Relaxed structures: Ca2Pd3Al4Ge

In Ca2Pd3Al4Ge, one Ca atom in 8 was replaced by Sr or Y. All runs used one cell of 40 atoms, in which the atoms and the lattice relaxed.

Ca2Pd3Al4Ge (P-4m2), relaxed in PBEsol:
{"group": "P-4m2", "cell": {"a": 4.166, "c": 10.774}, "sites": [["Al", "1c", 0.5, 0.5, 0.5], ["Al", "1d", 0, 0, 0.5], ["Al", "2g", 0, 0.5, 0.8611], ["Ca", "2g", 0, 0.5, 0.2509], ["Ge", "1b", 0.5, 0.5, 0], ["Pd", "1a", 0, 0, 0], ["Pd", "2g", 0, 0.5, 0.6316]]}

Ca2Pd3Al4Ge (P-4m2), relaxed in HISS:
{"group": "P-4m2", "cell": {"a": 4.247, "c": 10.586}, "sites": [["Al", "1c", 0.5, 0.5, 0.5], ["Al", "1d", 0, 0, 0.5], ["Al", "2g", 0, 0.5, 0.8632], ["Ca", "2g", 0, 0.5, 0.2482], ["Ge", "1b", 0.5, 0.5, 0], ["Pd", "1a", 0, 0, 0], ["Pd", "2g", 0, 0.5, 0.6289]]}

Sr substituting for Ca in Ca2Pd3Al4Ge (P-4m2), 1 in 8, relaxed in r2SCAN:
40
Lattice="0 8.4906 0 -8.5032 0 0 4.2516 4.2453 10.6271" pbc="T T T"
Ge -6.391 2.123 0.007
Ge -2.112 2.123 0.007
Al -6.354 4.27 1.442
Al -2.15 4.27 1.442
Al -6.354 8.466 1.442
Al -2.15 8.466 1.442
Ca -4.252 2.123 2.619
Ca 0 6.368 2.623
Sr 0 2.123 2.659
Ca -4.252 6.368 2.691
Pd -6.355 4.269 3.947
Pd -2.148 4.269 3.947
Pd -6.355 8.467 3.947
Pd -2.148 8.467 3.947
Al -4.252 4.222 5.332
Al 0 4.287 5.315
Al -2.103 6.368 5.34
Al 2.103 6.368 5.34
Al 0 8.449 5.315
Al -4.252 8.514 5.332
Al -6.334 10.613 5.323
Al -2.169 10.613 5.323
Pd 0 10.613 6.607
Pd -4.252 6.368 6.672
Pd 0 6.368 6.74
Pd -4.252 10.613 6.74
Ca -2.13 4.252 7.983
Ca 2.13 4.252 7.983
Ca -2.13 8.484 7.983
Ca 2.13 8.484 7.983
Al 0 10.613 9.075
Al -4.252 6.368 9.161
Al 0 6.368 9.224
Al -4.252 10.613 9.216
Pd -4.252 4.253 10.624
Pd -4.252 8.483 10.624
Pd 0 8.547 10.604
Ge -2.07 10.613 10.596
Ge 2.07 10.613 10.596
Pd 0 12.68 10.604

Sr substituting for Ca in Ca2Pd3Al4Ge (P-4m2), 1 in 8, relaxed in PBEsol:
40
Lattice="0 8.3799 0 -8.385 0 0 4.1925 4.1899 10.7263" pbc="T T T"
Ge -6.282 2.095 0.014
Ge -2.103 2.095 0.014
Pd 0 4.205 0
Pd 0 8.365 0
Al -6.266 4.216 1.476
Al -2.119 4.216 1.476
Al -6.266 8.354 1.476
Al -2.119 8.354 1.476
Ca -4.193 2.095 2.67
Sr 0 2.095 2.682
Ca -4.193 6.285 2.716
Ca 0 6.285 2.677
Pd -6.263 4.218 3.966
Pd -2.122 4.218 3.966
Pd -6.263 8.352 3.966
Pd -2.122 8.352 3.966
Al -6.26 2.095 5.361
Al -2.125 2.095 5.361
Al -4.193 4.182 5.386
Al 0 4.218 5.358
Al -2.09 6.285 5.394
Al 2.09 6.285 5.394
Al -4.193 8.388 5.386
Al 0 8.352 5.358
Pd 0 10.475 6.702
Pd -4.193 6.285 6.783
Pd 0 6.285 6.796
Pd -4.193 10.475 6.792
Ca -2.1 4.196 8.044
Ca 2.1 4.196 8.044
Ca -2.1 8.373 8.044
Ca 2.1 8.373 8.044
Al 0 10.475 9.164
Al -4.193 6.285 9.263
Al 0 6.285 9.266
Al -4.193 10.475 9.255
Pd 0 8.416 10.702
Ge -2.059 10.475 10.693
Ge 2.059 10.475 10.693
Pd 0 12.534 10.702

Sr substituting for Ca in Ca2Pd3Al4Ge (P-4m2), 1 in 8, relaxed in HSE06:
40
Lattice="0 8.5328 0 -8.5447 0 0 4.2723 4.2664 10.5806" pbc="T T T"
Ge -6.486 2.133 -0.001
Ge -2.058 2.133 -0.001
Al -6.391 4.288 1.44
Al -2.153 4.288 1.44
Al -6.391 8.512 1.44
Al -2.153 8.512 1.44
Ca -4.272 2.133 2.562
Ca 0 6.4 2.569
Sr 0 2.133 2.682
Ca -4.272 6.4 2.702
Pd -6.386 4.288 3.945
Pd -2.159 4.288 3.945
Pd -6.386 8.511 3.945
Pd -2.159 8.511 3.945
Al -4.272 4.198 5.307
Al 0 4.341 5.292
Al -2.074 6.4 5.315
Al 2.074 6.4 5.315
Al 0 8.459 5.292
Al -4.272 8.601 5.307
Al -6.334 10.666 5.305
Al -2.21 10.666 5.305
Pd -4.272 6.4 6.545
Pd 0 10.666 6.506
Pd 0 6.4 6.764
Pd -4.272 10.666 6.771
Ca -2.138 4.272 7.955
Ca 2.138 4.272 7.955
Ca -2.138 8.528 7.955
Ca 2.138 8.528 7.955
Al -4.272 6.4 9.021
Al 0 10.666 8.963
Al 0 6.4 9.259
Al -4.272 10.666 9.257
Pd -4.272 4.344 10.571
Pd -4.272 8.455 10.571
Pd 0 8.648 10.565
Ge -2.025 10.666 10.552
Ge 2.025 10.666 10.552
Pd 0 12.685 10.565

Sr substituting for Ca in Ca2Pd3Al4Ge (P-4m2), 1 in 8, relaxed in HISS:
40
Lattice="0 8.7081 0 -8.7141 0 0 4.357 4.3541 10.175" pbc="T T T"
Pd -4.357 4.597 0.016
Pd -4.357 8.465 0.016
Al -6.534 4.367 1.361
Al -2.18 4.367 1.361
Al -6.534 8.696 1.361
Al -2.18 8.696 1.361
Ca -4.357 2.177 2.395
Ca 0 6.531 2.405
Sr 0 2.177 2.606
Ca -4.357 6.531 2.626
Pd -6.514 4.368 3.852
Pd -2.2 4.368 3.852
Pd -6.514 8.694 3.852
Pd -2.2 8.694 3.852
Al -4.357 4.208 5.11
Al 0 4.481 5.101
Al -2.041 6.531 5.094
Al 2.041 6.531 5.094
Al 0 8.581 5.101
Al -4.357 8.855 5.11
Al -6.403 10.885 5.109
Al -2.311 10.885 5.109
Pd -4.357 6.531 6.058
Pd 0 10.885 6.093
Pd 0 6.531 6.58
Pd -4.357 10.885 6.612
Ca -2.173 4.353 7.689
Ca 2.173 4.353 7.689
Ca -2.173 8.709 7.689
Ca 2.173 8.709 7.689
Al -4.357 6.531 8.49
Al 0 10.885 8.5
Al 0 6.531 9.066
Al -4.357 10.885 9.092
Ge -2.359 6.531 10.136
Ge 2.359 6.531 10.136
Ge -1.97 10.885 10.143
Ge 1.97 10.885 10.143
Pd -4.357 4.577 10.151
Pd -4.357 8.485 10.151

Y substituting for Ca in Ca2Pd3Al4Ge (P-4m2), 1 in 8, relaxed in r2SCAN:
40
Lattice="0 8.4388 0 -8.4216 0 0 4.2108 4.2194 10.6655" pbc="T T T"
Pd 0 0.007 0.01
Ge -6.318 2.11 0.025
Ge -2.103 2.11 0.025
Pd -4.211 4.227 0.014
Pd 0 4.213 0.01
Pd -4.211 8.431 0.014
Al -6.335 4.216 1.471
Al -2.087 4.216 1.471
Al -6.335 8.442 1.471
Al -2.087 8.442 1.471
Ca -4.211 2.11 2.664
Y 0 2.11 2.655
Ca -4.211 6.329 2.668
Ca 0 6.329 2.668
Pd -6.319 4.217 3.939
Pd -2.103 4.217 3.939
Pd -6.319 8.441 3.939
Pd -2.103 8.441 3.939
Al -6.319 2.11 5.311
Al -2.103 2.11 5.311
Al -4.211 4.237 5.331
Al 0 4.215 5.313
Al -6.302 6.329 5.333
Al -2.12 6.329 5.333
Al -4.211 8.422 5.331
Al 0 8.443 5.313
Pd 0 6.329 6.718
Pd -4.211 10.548 6.7
Pd 0 10.548 6.704
Pd -4.211 6.329 6.757
Ca -2.109 4.22 7.997
Ca 2.109 4.22 7.997
Ca -2.109 8.438 7.997
Ca 2.109 8.438 7.997
Al -4.211 6.329 9.227
Al 0 6.329 9.216
Al -4.211 10.548 9.193
Al 0 10.548 9.188
Ge -2.099 10.548 10.659
Ge 2.099 10.548 10.659

Y substituting for Ca in Ca2Pd3Al4Ge (P-4m2), 1 in 8, relaxed in PBEsol:
40
Lattice="0 8.3318 0 -8.3007 0 0 4.1504 4.1659 10.7697" pbc="T T T"
Pd 0 0.01 0.01
Ge -6.232 2.083 0.028
Ge -2.069 2.083 0.028
Pd -4.15 4.177 0.008
Pd 0 4.156 0.01
Pd -4.15 8.321 0.008
Al -6.24 4.164 1.503
Al -2.061 4.164 1.503
Al -6.24 8.334 1.503
Al -2.061 8.334 1.503
Ca -4.15 2.083 2.701
Y 0 2.083 2.694
Ca -4.15 6.249 2.711
Ca 0 6.249 2.704
Pd -6.229 4.165 3.96
Pd -2.072 4.165 3.96
Pd -6.229 8.332 3.96
Pd -2.072 8.332 3.96
Al -6.223 2.083 5.362
Al -2.078 2.083 5.362
Al -4.15 4.177 5.387
Al 0 4.167 5.369
Al -6.216 6.249 5.386
Al -2.085 6.249 5.386
Al -4.15 8.32 5.387
Al 0 8.33 5.369
Pd -4.15 6.249 6.831
Pd 0 6.249 6.806
Pd -4.15 10.415 6.79
Pd 0 10.415 6.778
Ca -2.08 4.167 8.062
Ca 2.08 4.167 8.062
Ca -2.08 8.331 8.062
Ca 2.08 8.331 8.062
Al -4.15 6.249 9.291
Al 0 6.249 9.291
Al -4.15 10.415 9.272
Al 0 10.415 9.252
Ge -2.063 10.415 10.766
Ge 2.063 10.415 10.766

Y substituting for Ca in Ca2Pd3Al4Ge (P-4m2), 1 in 8, relaxed in HSE06:
40
Lattice="0 8.4669 0 -8.4518 0 0 4.2259 4.2334 10.6413" pbc="T T T"
Ge -6.323 2.117 0.029
Ge -2.129 2.117 0.029
Pd -4.226 4.234 0.018
Pd 0 4.24 0.012
Pd -4.226 8.466 0.018
Pd 0 8.46 0.012
Al -6.367 4.23 1.473
Al -2.084 4.23 1.473
Al -6.367 8.47 1.473
Al -2.084 8.47 1.473
Y 0 2.117 2.631
Ca -4.226 6.35 2.648
Ca -4.226 2.117 2.655
Ca 0 6.35 2.661
Pd -6.335 4.234 3.94
Pd -2.116 4.234 3.94
Pd -6.335 8.466 3.94
Pd -2.116 8.466 3.94
Al -6.346 2.117 5.29
Al -2.105 2.117 5.29
Al 0 4.222 5.289
Al -4.226 4.264 5.322
Al -6.312 6.35 5.327
Al -2.14 6.35 5.327
Al -4.226 8.436 5.322
Al 0 8.478 5.289
Pd 0 6.35 6.677
Pd -4.226 10.584 6.658
Pd 0 10.584 6.679
Pd -4.226 6.35 6.763
Ca -2.116 4.235 7.987
Ca 2.116 4.235 7.987
Ca -2.116 8.465 7.987
Ca 2.116 8.465 7.987
Al -4.226 6.35 9.233
Al 0 6.35 9.177
Al -4.226 10.584 9.155
Al 0 10.584 9.167
Ge -2.108 10.584 10.632
Ge 2.108 10.584 10.632

Y substituting for Ca in Ca2Pd3Al4Ge (P-4m2), 1 in 8, relaxed in HISS:
40
Lattice="0 8.471 0 -8.4519 0 0 4.2259 4.2355 10.6062" pbc="T T T"
Pd -4.226 0.011 0.021
Ge -6.31 2.118 0.033
Ge -2.142 2.118 0.033
Pd -4.226 4.224 0.021
Pd 0 4.257 0.01
Pd 0 8.45 0.01
Al -6.372 4.232 1.464
Al -2.08 4.232 1.464
Al -6.372 8.475 1.464
Al -2.08 8.475 1.464
Y 0 2.118 2.614
Ca -4.226 6.353 2.628
Ca -4.226 2.118 2.651
Ca 0 6.353 2.659
Pd -6.333 4.237 3.928
Pd -2.119 4.237 3.928
Pd -6.333 8.47 3.928
Pd -2.119 8.47 3.928
Al -2.095 2.118 5.269
Al 2.095 2.118 5.269
Al 0 4.215 5.267
Al -4.226 4.281 5.303
Al -6.302 6.353 5.311
Al -2.15 6.353 5.311
Al -4.226 8.425 5.303
Al 0 8.491 5.267
Pd 0 6.353 6.64
Pd -4.226 10.589 6.614
Pd 0 10.589 6.67
Pd -4.226 6.353 6.763
Ca -2.115 4.237 7.962
Ca 2.115 4.237 7.962
Ca -2.115 8.469 7.962
Ca 2.115 8.469 7.962
Al 0 6.353 9.138
Al -4.226 10.589 9.109
Al -4.226 6.353 9.23
Al 0 10.589 9.158
Ge -2.119 10.589 10.597
Ge 2.119 10.589 10.597
